Crystal record: Al5InAs4Sb2 (C222)

Al5InAs4Sb2 was built from Ga3As2Sb (I-4m2; itself made from GaAs by substitution) by replacing Ga by In, then replacing 83.3% of the In by Al in an ordered pattern.

The geometry is from PBEsol (VASP, 450 eV cutoff) under symmetry constraints. Values from the machine-learned potential SevenNet-l3i5 follow a separate relaxation.

Computing times, on virtual CPUs of a shared server
Method | k-points | One run
PBEsol (VASP) | 4×4×4 | 1.9 min on 1 CPU
SevenNet-l3i5 | n/a | under 1 s on 1 CPU
One run is the wall time to compute the 12-atom cell from scratch, at fixed geometry with those k-points, plus any analysis of its bands, orbitals and charges, which differs between methods.

data_Al5InAs4Sb2
_symmetry_space_group_name_H-M 'C222'
_symmetry_Int_Tables_number 21
_cell_length_a 5.909
_cell_length_b 17.719
_cell_length_c 5.909
_cell_angle_alpha 90
_cell_angle_beta 90
_cell_angle_gamma 90
loop_
_atom_site_label
_atom_site_fract_x
_atom_site_fract_y
_atom_site_fract_z
Al1 0 0 0
In1 0 0.5 0.5
Al2 0 0.3393 0
Al3 0 0.1586 0.5
As1 0.2394 0.0831 0.2376
Sb1 0.25 0.25 0.7451

In has 4 As at 2.63 Å.

Property | Method and value
Band gap (eV) | PBEsol gives 0.89
Formation energy (eV/atom) | PBEsol gives −0.264, SevenNet-l3i5 gives −0.329
Volume per atom (Å³) | PBEsol gives 25.78, SevenNet-l3i5 gives 26.94
Bulk modulus (GPa) | SevenNet-l3i5 gives 58
Harmonic-mean electron mass (m_e) | PBEsol gives 0.105
Harmonic-mean hole mass (m_e) | PBEsol gives 0.21

In PBEsol the gap is direct in this ordered cell; the valence edge is mainly Sb p and As p; the conduction edge is mainly As s and Al s.

At 0 K, SevenNet-l3i5 finds no imaginary vibration in a supercell of 48 atoms. Its PBEsol energy of mixing from In3As2Sb and Al3As2Sb in the I-4m2 structure is +8 meV/atom.